Computed properties of CuFePCl (Pmm2)

The starting structure is that of CuTe (Pmmn), with Te replaced by equal parts of P and Cl and half of the Cu replaced by Fe in one ordered arrangement.

How was it computed?
Structure relaxed by PBE+D3(BJ) in the program VASP.

Computing times, on virtual CPUs of a shared server
Method | k-points | One run
PBE+D3(BJ) (VASP) | 8×8×8 | 3.3 min on 16 CPUs
One run is the wall time to compute the 8-atom cell from scratch, at fixed geometry with those k-points, plus any analysis of its bands, orbitals and charges, which differs between methods.

A machine-learned potential finds that this structure, once disturbed, distorts and gains at least 39 meV per atom. The density of states is a broadened average over interpolated bands, and can be 20% or more from the value at the Fermi level itself. The formation energy's elemental references include orthorhombic P. Bulk CuFePCl was computed with one antiparallel order, which can lower its symmetry. At its relaxed geometry under PBE+D3(BJ), the parallel order ends about 290 meV per magnetic atom higher, and no other order was tried.

Where are the atoms?
The crystal is orthorhombic (Pmm2). Its 8-atom cell in POSCAR format:
CuFePCl
1.0
-3.4384 -3.865 0
-3.4384 3.865 0
-3.4384 0 -5.3041
P Cl Fe Cu
2 2 2 2
Direct
0.1191 0.1191 0.7618
0.6191 0.6191 0.7618
0.896 0.396 0.2079
0.396 0.896 0.2079
0.0078 0.0078 0.4844
0.5078 0.5078 0.4844
0.9771 0.4771 0.5459
0.4771 0.9771 0.5459

What does the calculation predict?
Method | Formation energy (eV/atom) | Volume per atom (Å³) | Density of states within 0.4 eV of E_F (states/eV per atom)
PBE+D3(BJ) | −0.056 | 17.62 | 0.41

It has no band gap in PBE+D3(BJ).